Relaxed structures: MgZn6O7

In MgZn6O7, a fraction x of the Zn atoms was replaced by Cd. Every composition used one cell of 14 atoms with 6 of these sites, and the atoms and the lattice relaxed.

MgZn6O7 (Imm2), relaxed in LDA (CP2K):
{"group": "Imm2", "cell": {"a": 3.206, "b": 22.377, "c": 4.504}, "sites": [["Mg", "2a", 0, 0, 0.993], ["O", "2b", 0, 0.5, 0.246], ["O", "4d", 0, 0.0714, 0.2489], ["O", "4d", 0, 0.2144, 0.2527], ["O", "4d", 0, 0.3572, 0.2519], ["Zn", "4d", 0, 0.1432, 0.0021], ["Zn", "4d", 0, 0.2858, 0.0018], ["Zn", "4d", 0, 0.4282, 0.9981]]}

MgZn5CdO7 (Cm), relaxed in PBEsol (our DFT code):
{"group": "Cm", "cell": {"a": 23.453, "b": 3.26, "c": 4.594, "beta": 101.29}, "sites": [["Cd", "2a", 0.0719, 0.5, 0.5793], ["Mg", "2a", 0.4952, 0.5, 0.9901], ["O", "2a", 0.0711, 0, 0.2635], ["O", "2a", 0.1512, 0.5, 0.9132], ["O", "2a", 0.2167, 0, 0.4742], ["O", "2a", 0.2875, 0.5, 0.0454], ["O", "2a", 0.3553, 0, 0.6126], ["O", "2a", 0.4264, 0.5, 0.1807], ["O", "2a", 0.4918, 0, 0.7504], ["Zn", "2a", 0.1474, 0, 0.1508], ["Zn", "2a", 0.2186, 0.5, 0.7195], ["Zn", "2a", 0.2861, 0, 0.2882], ["Zn", "2a", 0.3566, 0.5, 0.8593], ["Zn", "2a", 0.4241, 0, 0.4227]]}

MgZn2Cd4O7 (Imm2), relaxed in PBEsol (our DFT code):
{"group": "Imm2", "cell": {"a": 3.381, "b": 23.826, "c": 4.898}, "sites": [["Cd", "4d", 0, 0.2865, 0.9913], ["Cd", "4d", 0, 0.4286, 0.0019], ["Mg", "2a", 0, 0, 0.0082], ["O", "2b", 0, 0.5, 0.7211], ["O", "4d", 0, 0.0693, 0.7839], ["O", "4d", 0, 0.207, 0.7713], ["O", "4d", 0, 0.3582, 0.7135], ["Zn", "4d", 0, 0.1392, 0.9984]]}

MgZn2Cd4O7 (Imm2), relaxed in r2SCAN+D4 (our DFT code):
{"group": "Imm2", "cell": {"a": 3.371, "b": 23.788, "c": 4.907}, "sites": [["Cd", "4d", 0, 0.2863, 0.9903], ["Cd", "4d", 0, 0.4286, 0.0023], ["Mg", "2a", 0, 0, 0.0085], ["O", "2b", 0, 0.5, 0.7197], ["O", "4d", 0, 0.0689, 0.7853], ["O", "4d", 0, 0.2067, 0.7713], ["O", "4d", 0, 0.3583, 0.7134], ["Zn", "4d", 0, 0.1389, 0.9983]]}

MgZn2Cd4O7 (Imm2), relaxed in LDA (CP2K):
{"group": "Imm2", "cell": {"a": 3.352, "b": 23.631, "c": 4.89}, "sites": [["Cd", "4d", 0, 0.2864, 0.9914], ["Cd", "4d", 0, 0.4285, 0.0017], ["Mg", "2a", 0, 0, 0.0078], ["O", "2b", 0, 0.5, 0.7216], ["O", "4d", 0, 0.0697, 0.7843], ["O", "4d", 0, 0.2067, 0.772], ["O", "4d", 0, 0.3581, 0.7118], ["Zn", "4d", 0, 0.1392, 0.999]]}

MgZnCd5O7 (Cm), relaxed in PBEsol (our DFT code):
{"group": "Cm", "cell": {"a": 24.867, "b": 3.436, "c": 4.926, "beta": 101.42}, "sites": [["Cd", "2a", 0.071, 0.5, 0.5681], ["Cd", "2a", 0.1436, 0, 0.1376], ["Cd", "2a", 0.2812, 0, 0.2776], ["Cd", "2a", 0.357, 0.5, 0.8498], ["Cd", "2a", 0.4328, 0, 0.4323], ["Mg", "2a", 0.0008, 0, 0.005], ["O", "2a", 0.0017, 0.5, 0.2139], ["O", "2a", 0.0664, 0, 0.8363], ["O", "2a", 0.1479, 0.5, 0.4157], ["O", "2a", 0.2126, 0, 0.9198], ["O", "2a", 0.2796, 0.5, 0.5501], ["O", "2a", 0.3571, 0, 0.1241], ["O", "2a", 0.4347, 0.5, 0.7078], ["Zn", "2a", 0.2135, 0.5, 0.7122]]}

MgZnCd5O7 (Cm), relaxed in r2SCAN+D4 (our DFT code):
{"group": "Cm", "cell": {"a": 24.893, "b": 3.428, "c": 4.926, "beta": 101.4}, "sites": [["Cd", "2a", 0.071, 0.5, 0.5675], ["Cd", "2a", 0.1434, 0, 0.1367], ["Cd", "2a", 0.281, 0, 0.2769], ["Cd", "2a", 0.3571, 0.5, 0.8493], ["Cd", "2a", 0.4331, 0, 0.4322], ["Mg", "2a", 0.0008, 0, 0.0043], ["O", "2a", 0.0018, 0.5, 0.2119], ["O", "2a", 0.066, 0, 0.837], ["O", "2a", 0.1479, 0.5, 0.4163], ["O", "2a", 0.2125, 0, 0.9193], ["O", "2a", 0.2795, 0.5, 0.5511], ["O", "2a", 0.3572, 0, 0.1258], ["O", "2a", 0.4351, 0.5, 0.7099], ["Zn", "2a", 0.2135, 0.5, 0.7118]]}

MgCd6O7 (Imm2), relaxed in PBEsol (our DFT code):
{"group": "Imm2", "cell": {"a": 3.501, "b": 24.816, "c": 4.972}, "sites": [["Cd", "4d", 0, 0.1388, 0.9952], ["Cd", "4d", 0, 0.2863, 0.9963], ["Cd", "4d", 0, 0.4334, 0.9993], ["Mg", "2a", 0, 0, 0.0016], ["O", "2b", 0, 0.5, 0.7044], ["O", "4d", 0, 0.0639, 0.7635], ["O", "4d", 0, 0.2126, 0.759], ["O", "4d", 0, 0.3599, 0.7588]]}

MgCd6O7 (Imm2), relaxed in r2SCAN+D4 (our DFT code):
{"group": "Imm2", "cell": {"a": 3.495, "b": 24.896, "c": 4.965}, "sites": [["Cd", "4d", 0, 0.1385, 0.9943], ["Cd", "4d", 0, 0.2863, 0.9951], ["Cd", "4d", 0, 0.4336, 0.9988], ["Mg", "2a", 0, 0, 0.0009], ["O", "2b", 0, 0.5, 0.7023], ["O", "4d", 0, 0.0635, 0.7649], ["O", "4d", 0, 0.2125, 0.7602], ["O", "4d", 0, 0.36, 0.7601]]}

MgCd6O7 (Imm2), relaxed in LDA (CP2K):
{"group": "Imm2", "cell": {"a": 3.479, "b": 24.667, "c": 4.953}, "sites": [["Cd", "4d", 0, 0.1387, 0.9954], ["Cd", "4d", 0, 0.2863, 0.9969], ["Cd", "4d", 0, 0.4335, 0.9988], ["Mg", "2a", 0, 0, 0.0007], ["O", "2b", 0, 0.5, 0.7038], ["O", "4d", 0, 0.064, 0.7627], ["O", "4d", 0, 0.2126, 0.7598], ["O", "4d", 0, 0.3598, 0.7591]]}
